Relaxed structures: Cd2Sn4S3Se3

Biaxial strain was applied to Cd2Sn4S3Se3 in the (100) plane. Positive strain is tensile. Indices refer to the conventional cell of the ordered crystal (P2/m). On the tetragonal axes of the simpler crystal in which Sn and Cd aren't told apart, (100) is of the type {102}. The atoms and the rest of the lattice relaxed, so that the only stress is the imposed one.

Cd2Sn4S3Se3 (P2/m), +1% biaxial strain in the (100) plane, relaxed in PBEsol (VASP):
{"group": "P2/m", "cell": {"a": 7.007, "b": 4.131, "c": 9.966, "beta": 90.31}, "sites": [["Cd", "1a", 0, 0, 0], ["Cd", "1e", 0.5, 0.5, 0], ["S", "1h", 0.5, 0.5, 0.5], ["S", "2n", 0.165, 0.5, 0.1605], ["Se", "1c", 0, 0, 0.5], ["Se", "2m", 0.3279, 0, 0.8544], ["Sn", "2m", 0.3347, 0, 0.3277], ["Sn", "2n", 0.1655, 0.5, 0.6735]]}

Cd2Sn4S3Se3 (P2/m), +2% biaxial strain in the (100) plane, relaxed in PBEsol (VASP):
{"group": "P2/m", "cell": {"a": 6.936, "b": 4.172, "c": 10.065, "beta": 90.56}, "sites": [["Cd", "1a", 0, 0, 0], ["Cd", "1e", 0.5, 0.5, 0], ["S", "1h", 0.5, 0.5, 0.5], ["S", "2n", 0.1675, 0.5, 0.1614], ["Se", "1c", 0, 0, 0.5], ["Se", "2m", 0.3265, 0, 0.8548], ["Sn", "2m", 0.3353, 0, 0.3278], ["Sn", "2n", 0.1653, 0.5, 0.6735]]}

Cd2Sn4S3Se3 (P2/m), +3% biaxial strain in the (100) plane, relaxed in PBEsol (VASP):
{"group": "P2/m", "cell": {"a": 6.866, "b": 4.213, "c": 10.164, "beta": 90.81}, "sites": [["Cd", "1a", 0, 0, 0], ["Cd", "1e", 0.5, 0.5, 0], ["S", "1h", 0.5, 0.5, 0.5], ["S", "2n", 0.1699, 0.5, 0.1626], ["Se", "1c", 0, 0, 0.5], ["Se", "2m", 0.3249, 0, 0.8554], ["Sn", "2m", 0.3362, 0, 0.3282], ["Sn", "2n", 0.1646, 0.5, 0.6736]]}

Cd2Sn4S3Se3 (P2/m), +3% biaxial strain in the (100) plane, other dimensions held, relaxed in PBEsol (VASP):
{"group": "P2/m", "cell": {"a": 7.081, "b": 4.213, "c": 10.163, "beta": 90.04}, "sites": [["Cd", "1a", 0, 0, 0], ["Cd", "1e", 0.5, 0.5, 0], ["S", "1h", 0.5, 0.5, 0.5], ["S", "2n", 0.1679, 0.5, 0.1646], ["Se", "1c", 0, 0, 0.5], ["Se", "2m", 0.3244, 0, 0.857], ["Sn", "2m", 0.3351, 0, 0.3288], ["Sn", "2n", 0.1639, 0.5, 0.6742]]}
